Relaxed structures: In2B2PAs3

In In2B2PAs3, every In atom was replaced by Al or Sb. Each began in the structure of In2B2PAs3, and the atoms and the lattice relaxed within its symmetry.

Al2B2PAs3 (Cm), relaxed in r2SCAN (VASP):
{"group": "Cm", "cell": {"a": 13.365, "b": 3.63, "c": 6.429, "beta": 116.14}, "sites": [["Al", "2a", 0.0522, 0, 0.3782], ["Al", "2a", 0.319, 0.5, 0.4822], ["As", "2a", 0.015, 0, 0.7162], ["As", "2a", 0.2496, 0, 0.6077], ["As", "2a", 0.2497, 0.5, 0.0628], ["B", "2a", 0.0664, 0.5, 0.9139], ["B", "2a", 0.3125, 0, 0.967], ["P", "2a", 0.4856, 0, 0.1221]]}

Al2B2PAs3 (Cm), relaxed in PBEsol (VASP):
{"group": "Cm", "cell": {"a": 13.271, "b": 3.617, "c": 6.43, "beta": 115.85}, "sites": [["Al", "2a", 0.0506, 0, 0.3777], ["Al", "2a", 0.3197, 0.5, 0.4802], ["As", "2a", 0.0162, 0, 0.7214], ["As", "2a", 0.2492, 0, 0.6079], ["As", "2a", 0.25, 0.5, 0.0609], ["B", "2a", 0.0673, 0.5, 0.9163], ["B", "2a", 0.3124, 0, 0.9657], ["P", "2a", 0.4847, 0, 0.1199]]}

Sb2B2PAs3 (Cm), unstable to distortion according to a learned potential, relaxed in PBEsol (VASP):
{"group": "Cm", "cell": {"a": 12.149, "b": 3.325, "c": 8.412, "beta": 108.55}, "sites": [["As", "2a", 0.0355, 0, 0.7649], ["As", "2a", 0.2291, 0, 0.7232], ["As", "2a", 0.2398, 0.5, 0.0684], ["B", "2a", 0.0644, 0.5, 0.9236], ["B", "2a", 0.3038, 0, 0.9812], ["P", "2a", 0.4706, 0, 0.0684], ["Sb", "2a", 0.0551, 0, 0.3038], ["Sb", "2a", 0.3516, 0.5, 0.4165]]}
